Relaxed structures: NiTa2O6

In NiTa2O6, one Ni atom in 4 was replaced by Al or Cu. All runs used one cell of 36 atoms, in which the atoms and the lattice relaxed.

NiTa2O6 (P42/mnm), spin-polarized, relaxed in r2SCAN+rVV10:
{"group": "P4_2/mnm", "cell": {"a": 4.712, "c": 9.071}, "sites": [["Ni", "2a", 0, 0, 0], ["O", "4f", 0.1916, 0.8084, 0.5], ["O", "8j", 0.2025, 0.7975, 0.1732], ["Ta", "4e", 0, 0, 0.3314]]}

Al substituting for Ni in NiTa2O6 (P42/mnm), 1 in 4, spin-polarized, relaxed in r2SCAN:
{"group": "Immm", "cell": {"a": 6.636, "b": 6.665, "c": 18.139}, "sites": [["Al", "2a", 0, 0, 0], ["Ni", "2c", 0, 0, 0.5], ["Ni", "4j", 0, 0.5, 0.2506], ["O", "4g", 0, 0.3029, 0], ["O", "4h", 0, 0.3056, 0.5], ["O", "8l", 0, 0.2958, 0.1625], ["O", "8l", 0, 0.2981, 0.3378], ["O", "8m", 0.1935, 0, 0.0791], ["O", "8m", 0.1939, 0, 0.2489], ["O", "8m", 0.2033, 0, 0.4129], ["Ta", "4i", 0, 0, 0.1676], ["Ta", "4i", 0, 0, 0.3341], ["Ta", "4j", 0, 0.5, 0.085], ["Ta", "4j", 0, 0.5, 0.4175]]}

Al substituting for Ni in NiTa2O6 (P42/mnm), 1 in 4, spin-polarized, relaxed in PBEsol:
{"group": "Immm", "cell": {"a": 6.644, "b": 6.678, "c": 17.968}, "sites": [["Al", "2a", 0, 0, 0], ["Ni", "2c", 0, 0, 0.5], ["Ni", "4j", 0, 0.5, 0.2502], ["O", "4g", 0, 0.3027, 0], ["O", "4h", 0, 0.306, 0.5], ["O", "8l", 0, 0.2957, 0.1633], ["O", "8l", 0, 0.2978, 0.3369], ["O", "8m", 0.194, 0, 0.0796], ["O", "8m", 0.1944, 0, 0.2493], ["O", "8m", 0.2034, 0, 0.4141], ["Ta", "4i", 0, 0, 0.1681], ["Ta", "4i", 0, 0, 0.3352], ["Ta", "4j", 0, 0.5, 0.0855], ["Ta", "4j", 0, 0.5, 0.4167]]}

Al substituting for Ni in NiTa2O6 (P42/mnm), 1 in 4, spin-polarized, relaxed in r2SCAN+rVV10:
{"group": "Immm", "cell": {"a": 6.614, "b": 6.643, "c": 18.115}, "sites": [["Al", "2a", 0, 0, 0], ["Ni", "2c", 0, 0, 0.5], ["Ni", "4j", 0, 0.5, 0.2506], ["O", "4g", 0, 0.3021, 0], ["O", "4h", 0, 0.3047, 0.5], ["O", "8l", 0, 0.2961, 0.1627], ["O", "8l", 0, 0.2984, 0.3375], ["O", "8m", 0.1935, 0, 0.0791], ["O", "8m", 0.1948, 0, 0.2489], ["O", "8m", 0.203, 0, 0.4132], ["Ta", "4i", 0, 0, 0.1676], ["Ta", "4i", 0, 0, 0.334], ["Ta", "4j", 0, 0.5, 0.0849], ["Ta", "4j", 0, 0.5, 0.4175]]}

Cu substituting for Ni in NiTa2O6 (P42/mnm), 1 in 4, spin-polarized, relaxed in r2SCAN:
{"group": "C2/m", "cell": {"a": 19.342, "b": 6.683, "c": 6.691, "beta": 109.69}, "sites": [["Cu", "2c", 0, 0, 0.5], ["Ni", "2b", 0, 0.5, 0], ["Ni", "4i", 0.25, 0.5, 0.7468], ["O", "4g", 0, 0.1904, 0], ["O", "4h", 0, 0.3095, 0.5], ["O", "4i", 0.084, 0, 0.394], ["O", "4i", 0.0856, 0.5, 0.2902], ["O", "4i", 0.0876, 0.5, 0.8867], ["O", "4i", 0.0927, 0, 0.8103], ["O", "4i", 0.2491, 0.5, 0.0563], ["O", "4i", 0.2498, 0.5, 0.4384], ["O", "8j", 0.1631, 0.2974, 0.6615], ["O", "8j", 0.1631, 0.2028, 0.1743], ["Ta", "4i", 0.0844, 0, 0.0953], ["Ta", "4i", 0.0844, 0.5, 0.588], ["Ta", "4i", 0.1652, 0.5, 0.1712], ["Ta", "4i", 0.1665, 0, 0.6754]]}

Cu substituting for Ni in NiTa2O6 (P42/mnm), 1 in 4, spin-polarized, relaxed in PBEsol:
{"group": "C2/m", "cell": {"a": 19.204, "b": 6.682, "c": 6.69, "beta": 109.92}, "sites": [["Cu", "2c", 0, 0, 0.5], ["Ni", "2b", 0, 0.5, 0], ["Ni", "4i", 0.25, 0.5, 0.7469], ["O", "4g", 0, 0.192, 0], ["O", "4h", 0, 0.3086, 0.5], ["O", "4i", 0.0842, 0, 0.3926], ["O", "4i", 0.0848, 0.5, 0.289], ["O", "4i", 0.0866, 0.5, 0.8856], ["O", "4i", 0.0921, 0, 0.8085], ["O", "4i", 0.2488, 0.5, 0.0545], ["O", "4i", 0.2497, 0.5, 0.4404], ["O", "8j", 0.164, 0.2976, 0.6626], ["O", "8j", 0.164, 0.2027, 0.1744], ["Ta", "4i", 0.0846, 0.5, 0.5874], ["Ta", "4i", 0.0847, 0, 0.0942], ["Ta", "4i", 0.1648, 0.5, 0.1696], ["Ta", "4i", 0.1666, 0, 0.6741]]}

Cu substituting for Ni in NiTa2O6 (P42/mnm), 1 in 4, spin-polarized, relaxed in r2SCAN+rVV10:
{"group": "C2/m", "cell": {"a": 19.31, "b": 6.66, "c": 6.669, "beta": 109.67}, "sites": [["Cu", "2c", 0, 0, 0.5], ["Ni", "2b", 0, 0.5, 0], ["Ni", "4i", 0.25, 0, 0.2531], ["O", "4g", 0, 0.1912, 0], ["O", "4h", 0, 0.3087, 0.5], ["O", "4i", 0.0838, 0, 0.3938], ["O", "4i", 0.0854, 0.5, 0.2896], ["O", "4i", 0.0874, 0.5, 0.8865], ["O", "4i", 0.0924, 0, 0.8093], ["O", "4i", 0.249, 0.5, 0.0554], ["O", "4i", 0.2498, 0.5, 0.4393], ["O", "8j", 0.1633, 0.2976, 0.6616], ["O", "8j", 0.1634, 0.2026, 0.1745], ["Ta", "4i", 0.0843, 0, 0.0948], ["Ta", "4i", 0.0843, 0.5, 0.5874], ["Ta", "4i", 0.1653, 0.5, 0.1707], ["Ta", "4i", 0.1666, 0, 0.675]]}
